Relaxed structures: GaAl11

One point defect at a time was put into GaAl11: Al vacancy (site 7 of 8); Ga-on-Al antisite (site 8 of 8); Ga interstitial. The perfect cell has 36 atoms. Its lattice was held, and the atoms relaxed.

A neutral Al vacancy (site 7 of 8) in GaAl11 (Amm2), 36-atom cell, relaxed in PBEsol (GPAW):
{"group": "Amm2", "cell": {"a": 9.391, "b": 8.558, "c": 14.69}, "sites": [["Al", "2a", 0, 0, 0.4442], ["Al", "2b", 0.5, 0, 0.2221], ["Al", "2b", 0.5, 0, 0.5558], ["Al", "2b", 0.5, 0, 0.889], ["Al", "4c", 0.2476, 0, 0.6679], ["Al", "4c", 0.2482, 0, 0.9996], ["Al", "4c", 0.2502, 0, 0.3331], ["Al", "4d", 0, 0.1666, 0.9422], ["Al", "4d", 0, 0.169, 0.2789], ["Al", "4e", 0.5, 0.1665, 0.055], ["Al", "4e", 0.5, 0.1668, 0.7221], ["Al", "4e", 0.5, 0.168, 0.3884], ["Al", "8f", 0.2451, 0.1641, 0.8322], ["Al", "8f", 0.2502, 0.1667, 0.4997], ["Al", "8f", 0.2504, 0.1672, 0.1669], ["Ga", "2a", 0, 0, 0.1121], ["Ga", "4d", 0, 0.1623, 0.6143]]}

A neutral Ga-on-Al antisite (site 8 of 8) in GaAl11 (Amm2), 36-atom cell, relaxed in PBEsol (GPAW):
{"group": "Amm2", "cell": {"a": 9.391, "b": 8.558, "c": 14.69}, "sites": [["Al", "2a", 0, 0, 0.1103], ["Al", "2a", 0, 0, 0.4457], ["Al", "2b", 0.5, 0, 0.2216], ["Al", "2b", 0.5, 0, 0.5557], ["Al", "4c", 0.249, 0, 0.0001], ["Al", "4c", 0.2504, 0, 0.6667], ["Al", "4c", 0.2517, 0, 0.3335], ["Al", "4d", 0, 0.1662, 0.6102], ["Al", "4d", 0, 0.1668, 0.9454], ["Al", "4e", 0.5, 0.1654, 0.3885], ["Al", "4e", 0.5, 0.1669, 0.0562], ["Al", "4e", 0.5, 0.1676, 0.7214], ["Al", "8f", 0.2494, 0.1666, 0.1664], ["Al", "8f", 0.2505, 0.167, 0.4996], ["Al", "8f", 0.2513, 0.1672, 0.8333], ["Ga", "2a", 0, 0, 0.7786], ["Ga", "2b", 0.5, 0, 0.8889], ["Ga", "4d", 0, 0.1668, 0.2788]]}

A neutral Ga interstitial in GaAl11 (Amm2), 36-atom cell, relaxed in PBEsol (GPAW):
37
Lattice="0 4.2791 7.3448 0 -4.2791 7.3448 9.3905 0 0" pbc="T T T"
Al 9.386 0.021 1.563
Al 4.691 0.014 3.234
Ga 9.178 1.426 4.028
Ga 0.456 -1.018 4.067
Al 7.01 -0.076 4.881
Al 2.52 0.112 4.926
Al 2.52 2.741 4.926
Al 6.494 -2.853 5.29
Al 4.829 1.426 5.716
Al 4.539 -1.327 5.76
Al 9.338 -2.853 6.443
Al 9.389 0.013 6.517
Al 9.389 2.84 6.517
Al 2.294 -4.27 7.328
Al 2.294 -1.435 7.328
Al 2.354 1.426 7.313
Al 7.066 1.426 7.301
Al 7.059 -1.386 7.385
Al 7.059 4.239 7.385
Al 4.676 -2.853 8.129
Al 4.671 0.015 8.129
Al 4.671 2.838 8.129
Al 9.386 -1.448 8.908
Al 0.062 1.426 8.85
Al 6.897 -0.059 9.69
Al 2.412 -0.006 9.707
Al 2.412 2.859 9.707
Al 6.897 2.911 9.69
Al 2.356 -2.853 9.764
Al 6.996 -2.853 9.768
Al 4.691 -1.44 10.578
Al 4.627 1.426 10.602
Ga 8.347 1.426 11.181
Ga 0.456 -0.408 11.411
Al 7.01 -1.35 12.226
Al 2.364 1.426 12.23
Al 4.539 -0.1 13.105
